Ti2NbCN2 (Imm2)

Ti2NbCN2 was built from Ti2HfCN2 (Imm2; itself made from TiN by substitution) by replacing Hf by Nb.

Method
We optimised the atoms and lattice with plane-wave PBEsol in VASP, keeping the symmetry. For comparison we relaxed it with the machine-learned potential PET-OMAD-S.

Computing times, on virtual CPUs of a shared server
Method | k-points | One run
PBEsol (VASP) | 12×12×12 | 4.4 min on 1 CPU
PET-OMAD-S | n/a | under 1 s on 1 CPU
One run is the wall time to compute the 6-atom cell from scratch, at fixed geometry with those k-points, plus any analysis of its bands, orbitals and charges, which differs between methods.

The density of states is a broadened average over interpolated bands, and can be 20% or more from the value at the Fermi level itself. The formation energy's elemental references include diamond-cubic C.

Structure
data_Ti2NbCN2
_symmetry_space_group_name_H-M 'Imm2'
_symmetry_Int_Tables_number 44
_cell_length_a 3.039
_cell_length_b 4.285
_cell_length_c 9.145
_cell_angle_alpha 90
_cell_angle_beta 90
_cell_angle_gamma 90
loop_
_atom_site_label
_atom_site_fract_x
_atom_site_fract_y
_atom_site_fract_z
C1 0.5 0 0.1719
N1 0 0.5 0.0002
N2 0 0.5 0.3278
Ti1 0 0 0.6676
Ti2 0 0 0.3284
Nb1 0 0 0.0042

Properties
Property | Method and value
Formation energy (eV/atom) | PBEsol gives −1.456, PET-OMAD-S gives −1.467
Volume per atom (Å³) | PBEsol gives 9.92, PET-OMAD-S gives 9.93
Bulk modulus (GPa) | PET-OMAD-S gives 259
Density of states at E_F (states/eV per atom) | PBEsol gives 0.37

It has no band gap in PBEsol, and the states at the Fermi level are mainly Ti d and Nb d.

Stability
At 0 K, PET-OMAD-S finds no imaginary vibration in a supercell of 48 atoms.